Magnetic moments of In2CrNiO6 (P21/c)

The starting structure is that of TlNiO3 (P21/c), with the Ni on one of its sites replaced by Cr, and Tl replaced by In.

Method
VASP relaxed the atoms and the lattice in PBE+U, with PBE PAW potentials (O, Cr_pv, Ni_pv, In_d), a 520 eV cutoff, Gaussian smearing of 0.05 eV, U = 3.7 eV on Cr d, U = 6.2 eV on Ni d and 5×4×3 k-points along the computed cell's own vectors. r2SCAN was run once at that geometry, with no U, from the same starting spins. Its potential for Cr has the 3p shell in the core. The spins are collinear and spin–orbit coupling is left out, so no moment has an orbital part. An atom's moment is the part within a sphere round it, so the atoms' moments needn't add up to the cell's. In a test, such moments on V to Ni lay typically 0.2 to 0.4 μB from measured ordered moments. In a test, a search of spin orders like the one below ended with antiparallel spins for three in four known antiferromagnets, and with parallel ones for seven in eight ferromagnets.

Computing times, on virtual CPUs of a shared server
Method | k-points | Work | Runs | Total CPU time
PBE+U (VASP) | 5×4×3 | 1 cell of 20 atoms, relaxed | 15 | 16 h
r2SCAN (VASP) | 5×4×3 | 1 cell of 20 atoms, fixed geometry | 1 | 51 min
A total includes any relaxation, mostly from another method's geometry, and further runs for band edges, spin states, other properties or references, whose cells and meshes can differ.

The PBE+U formation energy is against the pure elements, each relaxed by the same method but with no U on Cr or Ni. It includes the fitted corrections of Wang et al. (2021) that the Materials Project uses: −0.687 eV for each O, −1.999 eV for each Cr and −2.541 eV for each Ni. In a test on known compounds, such values lay typically 0.05 eV per atom from measured enthalpies, and over 0.18 in one case of ten. It doesn't show whether the crystal is stable against other compounds.

Results
Net spin moment of the 20-atom cell: PBE+U gives 8.00 μB, r2SCAN gives 8.00 μB
Formation energy: PBE+U gives −1.791 eV/atom
Volume: PBE+U gives 10.93 Å³ per atom

In PBE+U the state given has parallel spins, and a gap at the computed k-points. Its spins started with sizes of 4 μB on Cr and 3 μB on Ni. The crystal was first relaxed from a start with parallel spins, and two other patterns of signs were then tried at that geometry. The first state is the one given. The nearest other had antiparallel spins that cancel, and lay 12 meV per atom of Cr or Ni above it. An order that wasn't tried may lie lower. The relaxation kept the symmetry of the atoms and their starting spins. Any distortions of under 0.02 Å were then averaged out.

Structure
The crystal is monoclinic, P21/c (No. 14), with a = 5.221 Å, b = 5.414 Å, c = 9.260 Å, β = 123.4°. These and the sites are of the conventional cell, and the computed one has 20 atoms.

Element | Site | Position | Spin moment in PBE+U (μB) | Spin moment in r2SCAN (μB)
O | 4e | 0.2584, 0.7883, 0.0732 | −0.02 | −0.02
O | 4e | 0.3668, 0.3024, 0.0686 | 0.00 | 0.02
O | 4e | 0.1053, 0.4429, 0.2361 | −0.02 | 0.01
Cr | 2c | 0, 0, 1/2 | 2.24 | 2.31
Ni | 2b | 1/2, 0, 0 | 1.76 | 1.56
In | 4e | 0.2805, 0.0623, 0.2538 | 0.02 | 0.02